Relaxed structures: CsRbO6Cl2

In CsRbO6Cl2, one Cl atom in 6 (site 2 of 2) was replaced by Se, Br or Te. All runs used one cell of 30 atoms, in which the atoms and the lattice relaxed.

CsRbO6Cl2 (R3m), relaxed in PBE (GPAW):
{"group": "R3m", "cell": {"a": 6.248, "c": 18.763}, "sites": [["Cl", "3a", 0, 0, 0.2581], ["Cl", "3a", 0, 0, 0.7502], ["Cs", "3a", 0, 0, 0.5147], ["O", "9b", 0.2031, 0.4061, 0.3868], ["O", "9b", 0.2031, 0.4062, 0.8945], ["Rb", "3a", 0, 0, 0.0091]]}

Se substituting for Cl (site 2 of 2) in CsRbO6Cl2 (R3m), 1 in 6, spin-polarized, relaxed in PBE (GPAW):
30
Lattice="6.2799 0 0 3.14 -5.4386 0 0 0 -18.8368" pbc="T T T"
Cl 3.14 -1.813 -17.409
O 3.14 -3.222 -16.841
O 1.919 -1.108 -16.841
O 4.361 -1.108 -16.841
Cs 6.28 -3.626 -15.965
Cl 0 0 -14.128
O 4.361 -4.734 -13.564
O 8.199 -4.734 -13.564
O 6.28 -1.41 -13.564
Rb 3.14 -1.813 -12.721
Cl 6.28 -3.626 -11.155
O 6.28 -5.035 -10.587
O 5.059 -2.921 -10.587
O 7.501 -2.921 -10.587
Cs 0 0 -9.727
Cl 3.14 -1.813 -7.878
O 3.14 -3.225 -7.318
O 1.917 -1.107 -7.318
O 4.363 -1.107 -7.318
Rb 6.28 -3.626 -6.452
Se 0 0 -4.851
O 4.522 -4.641 -4.309
O 8.038 -4.641 -4.309
O 6.28 -1.596 -4.309
Cs 3.14 -1.813 -3.383
Cl 6.28 -3.626 -1.547
O 6.28 -5.035 -0.98
O 5.059 -2.921 -0.98
O 7.501 -2.921 -0.98
Rb 0 0 -0.114

Br substituting for Cl (site 2 of 2) in CsRbO6Cl2 (R3m), 1 in 6, relaxed in PBE (GPAW):
30
Lattice="6.2922 0 0 3.1461 -5.4492 0 0 0 -18.5985" pbc="T T T"
Cl 3.146 -1.816 -17.148
O 3.146 -3.226 -16.579
O 1.926 -1.112 -16.579
O 4.367 -1.112 -16.579
Cs 6.292 -3.633 -15.785
Cl 0 0 -13.951
O 4.367 -4.744 -13.385
O 8.218 -4.744 -13.385
O 6.292 -1.409 -13.385
Rb 3.146 -1.816 -12.613
Cl 6.292 -3.633 -11.021
O 6.292 -5.042 -10.453
O 5.071 -2.928 -10.453
O 7.513 -2.928 -10.453
Cs 0 0 -9.667
Cl 3.146 -1.816 -7.797
O 3.146 -3.228 -7.236
O 1.924 -1.111 -7.236
O 4.369 -1.111 -7.236
Rb 6.292 -3.633 -6.403
Br 0 0 -4.935
O 4.501 -4.667 -4.261
O 8.084 -4.667 -4.261
O 6.292 -1.564 -4.261
Cs 3.146 -1.816 -3.316
Cl 6.292 -3.633 -1.489
O 6.292 -5.042 -0.92
O 5.072 -2.928 -0.92
O 7.513 -2.928 -0.92
Rb 0 0 -0.131

Br substituting for Cl (site 2 of 2) in CsRbO6Cl2 (R3m), 1 in 6, relaxed in PBEsol+D3(BJ) (SIESTA) (doubtful: it relaxed to a cell whose proportions differ from the given one's by over 8%):
30
Lattice="6.0879 0 0 3.0439 -5.2723 0 0 0 -15.8177" pbc="T T T"
Cl 3.044 -1.757 -14.595
O 3.044 -3.174 -14.009
O 1.817 -1.049 -14.009
O 4.27 -1.049 -14.009
Cs 6.088 -3.515 -13.589
Cl 0 0 -11.934
O 4.27 -4.564 -11.349
O 7.906 -4.564 -11.349
O 6.088 -1.416 -11.349
Rb 3.044 -1.757 -10.97
Cl 6.088 -3.515 -9.353
O 6.088 -4.932 -8.77
O 4.861 -2.806 -8.77
O 7.315 -2.806 -8.77
Cs 0 0 -8.369
Cl 3.044 -1.757 -6.68
O 3.044 -3.176 -6.102
O 1.816 -1.048 -6.102
O 4.272 -1.048 -6.102
Rb 6.088 -3.515 -5.666
Br 0 0 -4.18
O 4.391 -4.494 -3.484
O 7.784 -4.494 -3.484
O 6.088 -1.556 -3.484
Cs 3.044 -1.757 -2.976
Cl 6.088 -3.515 -1.348
O 6.088 -4.93 -0.759
O 4.862 -2.807 -0.759
O 7.314 -2.807 -0.759
Rb 0 0 -0.393

Te substituting for Cl (site 2 of 2) in CsRbO6Cl2 (R3m), 1 in 6, spin-polarized, relaxed in PBE (GPAW) (doubtful):
30
Lattice="6.3775 0 0 3.1887 -5.523 0 0 0 -18.2314" pbc="T T T"
Cl 3.189 -1.841 -16.786
O 3.189 -3.25 -16.216
O 1.969 -1.137 -16.216
O 4.409 -1.137 -16.216
Cs 6.377 -3.682 -15.517
Cl 0 0 -13.726
O 4.409 -4.819 -13.159
O 8.346 -4.819 -13.159
O 6.377 -1.409 -13.159
Rb 3.189 -1.841 -12.45
Cl 6.377 -3.682 -10.861
O 6.377 -5.093 -10.295
O 5.156 -2.977 -10.295
O 7.599 -2.977 -10.295
Cs 0 0 -9.575
Cl 3.189 -1.841 -7.659
O 3.189 -3.255 -7.102
O 1.964 -1.134 -7.102
O 4.414 -1.134 -7.102
Rb 6.377 -3.682 -6.235
Te 0 0 -4.805
O 4.674 -4.666 -4.125
O 8.081 -4.666 -4.125
O 6.377 -1.715 -4.125
Cs 3.189 -1.841 -3.207
Cl 6.377 -3.682 -1.423
O 6.377 -5.091 -0.849
O 5.157 -2.978 -0.849
O 7.598 -2.978 -0.849
Rb 0 0 -0.09
